Relaxed structures: ZrCuGa

In ZrCuGa, every Cu atom was replaced by Ni, Pd, Ag or Au. Each began in the structure of ZrCuGa, and the atoms and the lattice relaxed within its symmetry.

ZrCuGa (P63/mmc), unstable to distortion according to a learned potential, relaxed in optB88-vdW (VASP):
{"group": "P6_3/mmc", "cell": {"a": 4.228, "c": 6.466}, "sites": [["Cu", "2c", "1/3", "2/3", 0.25], ["Ga", "2d", "1/3", "2/3", 0.75], ["Zr", "2a", 0, 0, 0]]}

ZrCuGa (P63/mmc), unstable to distortion according to a learned potential, relaxed in HISS+SOC (our DFT code):
{"group": "P6_3/mmc", "cell": {"a": 4.203, "c": 6.489}, "sites": [["Cu", "2c", "1/3", "2/3", 0.25], ["Ga", "2d", "1/3", "2/3", 0.75], ["Zr", "2a", 0, 0, 0]]}

ZrNiGa (P63/mmc), unstable to distortion according to a learned potential, relaxed in PBEsol (our DFT code):
{"group": "P6_3/mmc", "cell": {"a": 4.187, "c": 6.101}, "sites": [["Ga", "2d", "1/3", "2/3", 0.75], ["Ni", "2c", "1/3", "2/3", 0.25], ["Zr", "2a", 0, 0, 0]]}

ZrNiGa (P63/mmc), unstable to distortion according to a learned potential, relaxed in optB88-vdW (VASP):
{"group": "P6_3/mmc", "cell": {"a": 4.219, "c": 6.225}, "sites": [["Ga", "2d", "1/3", "2/3", 0.75], ["Ni", "2c", "1/3", "2/3", 0.25], ["Zr", "2a", 0, 0, 0]]}

ZrNiGa (P63/mmc), unstable to distortion according to a learned potential, relaxed in OFR2 (VASP):
{"group": "P6_3/mmc", "cell": {"a": 4.157, "c": 6.239}, "sites": [["Ga", "2d", "1/3", "2/3", 0.75], ["Ni", "2c", "1/3", "2/3", 0.25], ["Zr", "2a", 0, 0, 0]]}

ZrNiGa (P63/mmc), unstable to distortion according to a learned potential, relaxed in HSE06 (our DFT code):
{"group": "P6_3/mmc", "cell": {"a": 4.164, "c": 6.35}, "sites": [["Ga", "2d", "1/3", "2/3", 0.75], ["Ni", "2c", "1/3", "2/3", 0.25], ["Zr", "2a", 0, 0, 0]]}

ZrNiGa (P63/mmc), unstable to distortion according to a learned potential, relaxed in HISS+SOC (our DFT code):
{"group": "P6_3/mmc", "cell": {"a": 4.143, "c": 6.358}, "sites": [["Ga", "2d", "1/3", "2/3", 0.75], ["Ni", "2c", "1/3", "2/3", 0.25], ["Zr", "2a", 0, 0, 0]]}

ZrPdGa (P63/mmc), relaxed in PBEsol (our DFT code):
{"group": "P6_3/mmc", "cell": {"a": 4.486, "c": 5.701}, "sites": [["Ga", "2d", "1/3", "2/3", 0.75], ["Pd", "2c", "1/3", "2/3", 0.25], ["Zr", "2a", 0, 0, 0]]}

ZrPdGa (P63/mmc), relaxed in optB88-vdW (VASP):
{"group": "P6_3/mmc", "cell": {"a": 4.539, "c": 5.78}, "sites": [["Ga", "2d", "1/3", "2/3", 0.75], ["Pd", "2c", "1/3", "2/3", 0.25], ["Zr", "2a", 0, 0, 0]]}

ZrPdGa (P63/mmc), relaxed in OFR2 (VASP):
{"group": "P6_3/mmc", "cell": {"a": 4.487, "c": 5.727}, "sites": [["Ga", "2d", "1/3", "2/3", 0.75], ["Pd", "2c", "1/3", "2/3", 0.25], ["Zr", "2a", 0, 0, 0]]}

ZrPdGa (P63/mmc), relaxed in HSE06 (our DFT code):
{"group": "P6_3/mmc", "cell": {"a": 4.503, "c": 5.826}, "sites": [["Ga", "2d", "1/3", "2/3", 0.75], ["Pd", "2c", "1/3", "2/3", 0.25], ["Zr", "2a", 0, 0, 0]]}

ZrPdGa (P63/mmc), relaxed in HISS+SOC (our DFT code):
{"group": "P6_3/mmc", "cell": {"a": 4.481, "c": 5.867}, "sites": [["Ga", "2d", "1/3", "2/3", 0.75], ["Pd", "2c", "1/3", "2/3", 0.25], ["Zr", "2a", 0, 0, 0]]}

ZrAgGa (P63/mmc), unstable to distortion according to a learned potential, relaxed in PBEsol (our DFT code):
{"group": "P6_3/mmc", "cell": {"a": 4.482, "c": 6.126}, "sites": [["Ag", "2c", "1/3", "2/3", 0.25], ["Ga", "2d", "1/3", "2/3", 0.75], ["Zr", "2a", 0, 0, 0]]}

ZrAgGa (P63/mmc), unstable to distortion according to a learned potential, relaxed in optB88-vdW (VASP):
{"group": "P6_3/mmc", "cell": {"a": 4.541, "c": 6.195}, "sites": [["Ag", "2c", "1/3", "2/3", 0.25], ["Ga", "2d", "1/3", "2/3", 0.75], ["Zr", "2a", 0, 0, 0]]}

ZrAgGa (P63/mmc), unstable to distortion according to a learned potential, relaxed in OFR2 (VASP):
{"group": "P6_3/mmc", "cell": {"a": 4.481, "c": 6.156}, "sites": [["Ag", "2c", "1/3", "2/3", 0.25], ["Ga", "2d", "1/3", "2/3", 0.75], ["Zr", "2a", 0, 0, 0]]}

ZrAgGa (P63/mmc), unstable to distortion according to a learned potential, relaxed in HSE06 (our DFT code):
{"group": "P6_3/mmc", "cell": {"a": 4.514, "c": 6.248}, "sites": [["Ag", "2c", "1/3", "2/3", 0.25], ["Ga", "2d", "1/3", "2/3", 0.75], ["Zr", "2a", 0, 0, 0]]}

ZrAgGa (P63/mmc), unstable to distortion according to a learned potential, relaxed in HISS+SOC (our DFT code):
{"group": "P6_3/mmc", "cell": {"a": 4.489, "c": 6.3}, "sites": [["Ag", "2c", "1/3", "2/3", 0.25], ["Ga", "2d", "1/3", "2/3", 0.75], ["Zr", "2a", 0, 0, 0]]}

ZrAuGa (P63/mmc), unstable to distortion according to a learned potential, relaxed in PBEsol (our DFT code):
{"group": "P6_3/mmc", "cell": {"a": 4.448, "c": 6.202}, "sites": [["Au", "2c", "1/3", "2/3", 0.25], ["Ga", "2d", "1/3", "2/3", 0.75], ["Zr", "2a", 0, 0, 0]]}

ZrAuGa (P63/mmc), unstable to distortion according to a learned potential, relaxed in optB88-vdW (VASP):
{"group": "P6_3/mmc", "cell": {"a": 4.508, "c": 6.267}, "sites": [["Au", "2c", "1/3", "2/3", 0.25], ["Ga", "2d", "1/3", "2/3", 0.75], ["Zr", "2a", 0, 0, 0]]}

ZrAuGa (P63/mmc), unstable to distortion according to a learned potential, relaxed in OFR2 (VASP):
{"group": "P6_3/mmc", "cell": {"a": 4.445, "c": 6.232}, "sites": [["Au", "2c", "1/3", "2/3", 0.25], ["Ga", "2d", "1/3", "2/3", 0.75], ["Zr", "2a", 0, 0, 0]]}

ZrAuGa (P63/mmc), unstable to distortion according to a learned potential, relaxed in HSE06 (our DFT code):
{"group": "P6_3/mmc", "cell": {"a": 4.462, "c": 6.322}, "sites": [["Au", "2c", "1/3", "2/3", 0.25], ["Ga", "2d", "1/3", "2/3", 0.75], ["Zr", "2a", 0, 0, 0]]}

ZrAuGa (P63/mmc), unstable to distortion according to a learned potential, relaxed in HISS+SOC (our DFT code):
{"group": "P6_3/mmc", "cell": {"a": 4.428, "c": 6.36}, "sites": [["Au", "2c", "1/3", "2/3", 0.25], ["Ga", "2d", "1/3", "2/3", 0.75], ["Zr", "2a", 0, 0, 0]]}

ZrAgGa (P63/mmc), held on the lattice of ZrCuGa, relaxed in r2SCAN (our DFT code):
{"group": "P6_3/mmc", "cell": {"a": 4.198, "c": 6.472}, "sites": [["Ag", "2c", "1/3", "2/3", 0.25], ["Ga", "2d", "1/3", "2/3", 0.75], ["Zr", "2a", 0, 0, 0]]}

ZrAgGa (P63/mmc), held on the lattice of ZrCuGa, relaxed in PBEsol (our DFT code):
{"group": "P6_3/mmc", "cell": {"a": 4.183, "c": 6.37}, "sites": [["Ag", "2c", "1/3", "2/3", 0.25], ["Ga", "2d", "1/3", "2/3", 0.75], ["Zr", "2a", 0, 0, 0]]}

ZrAgGa (P63/mmc), held on the lattice of ZrCuGa, relaxed in optB88-vdW (VASP):
{"group": "P6_3/mmc", "cell": {"a": 4.228, "c": 6.466}, "sites": [["Ag", "2c", "1/3", "2/3", 0.25], ["Ga", "2d", "1/3", "2/3", 0.75], ["Zr", "2a", 0, 0, 0]]}

ZrAgGa (P63/mmc), held on the lattice of ZrCuGa, relaxed in OFR2 (VASP):
{"group": "P6_3/mmc", "cell": {"a": 4.18, "c": 6.408}, "sites": [["Ag", "2c", "1/3", "2/3", 0.25], ["Ga", "2d", "1/3", "2/3", 0.75], ["Zr", "2a", 0, 0, 0]]}

ZrAgGa (P63/mmc), held on the lattice of ZrCuGa, relaxed in HSE06 (our DFT code):
{"group": "P6_3/mmc", "cell": {"a": 4.221, "c": 6.477}, "sites": [["Ag", "2c", "1/3", "2/3", 0.25], ["Ga", "2d", "1/3", "2/3", 0.75], ["Zr", "2a", 0, 0, 0]]}

ZrAgGa (P63/mmc), held on the lattice of ZrCuGa, relaxed in HISS+SOC (our DFT code):
{"group": "P6_3/mmc", "cell": {"a": 4.204, "c": 6.488}, "sites": [["Ag", "2c", "1/3", "2/3", 0.25], ["Ga", "2d", "1/3", "2/3", 0.75], ["Zr", "2a", 0, 0, 0]]}
